CsBC7 (Amm2)

The starting structure is that of CsC8 (P6/mmm), with 1/8 of the C replaced by B in one ordered arrangement.

PBEsol: plane-wave DFT (VASP), gave the structure
PET-MAD-S 1.6: machine-learned potential, relaxed for itself
PBE+D3: plane-wave DFT (GPAW), relaxed for itself

Computing times, on virtual CPUs of a shared server
Method | k-points | One run
PBEsol (VASP) | 4×6×6 | not given
PBE+D3 (GPAW) | 4×6×6 | 60 s on 2 CPUs
rSCAN (Quantum ESPRESSO) | 4×6×6 | not given
PET-MAD-S 1.6 | n/a | under 1 s on 1 CPU
One run is the wall time to compute the 9-atom cell from scratch, at fixed geometry with those k-points, plus any analysis of its bands, orbitals and charges, which differs between methods.

The formation energy's elemental references include diamond-cubic C.

The crystal is orthorhombic, Amm2 (No. 38), with a = 5.937 Å, b = 5.054 Å, c = 8.757 Å. Its sites are B 2a (0, 0, 0.830); C 4d (0, 0.253, 0.079), 2a (0, 0, 0.164), 4d (0, 0.244, 0.415), 2a (0, 0, 0.659), 2a (0, 0, 0.332); Cs 2b (1/2, 0, 0.026).

Formation energy (eV/atom): PBEsol gives −0.131, PET-MAD-S 1.6 gives −0.193, PBE+D3 gives −0.187
Bulk modulus (GPa): PBEsol gives 99
Shear modulus (GPa): PBEsol gives 57

At 0 K, PBEsol finds no imaginary vibration at the zone centre, though PET-MAD-S 1.6 finds almost no stiffness against one strain.